Relaxed structures: Co3Sn2S2

In Co3Sn2S2, one Sn atom in 8 (6-fold site) was replaced by Al or Ge. All runs used one cell of 28 atoms, in which the atoms and the lattice relaxed.

Al substituting for Sn (6-fold site) in Co3Sn2S2 (R-3m), 1 in 8, spin-polarized, relaxed in PBEsol (VASP):
{"group": "R-3m", "cell": {"a": 10.511, "c": 12.951}, "sites": [["Al", "3a", 0, 0, 0], ["Co", "18g", 0, 0.2508, 0.5], ["Co", "18h", 0.0823, 0.1645, 0.1653], ["S", "6c", 0, 0, 0.2818], ["S", "18h", 0.0032, 0.5016, 0.7174], ["Sn", "3b", 0, 0, 0.5], ["Sn", "9d", 0, 0.5, 0.5], ["Sn", "9e", 0, 0.5, 0]]}

Ge substituting for Sn (6-fold site) in Co3Sn2S2 (R-3m), 1 in 8, spin-polarized, relaxed in PBEsol (VASP):
{"group": "R-3m", "cell": {"a": 10.574, "c": 12.835}, "sites": [["Co", "18g", 0, 0.2505, 0.5], ["Co", "18h", 0.082, 0.1639, 0.159], ["Ge", "3a", 0, 0, 0], ["S", "6c", 0, 0, 0.2781], ["S", "18h", 0.0023, 0.5011, 0.2839], ["Sn", "3b", 0, 0, 0.5], ["Sn", "9d", 0, 0.5, 0.5], ["Sn", "9e", 0, 0.5, 0]]}
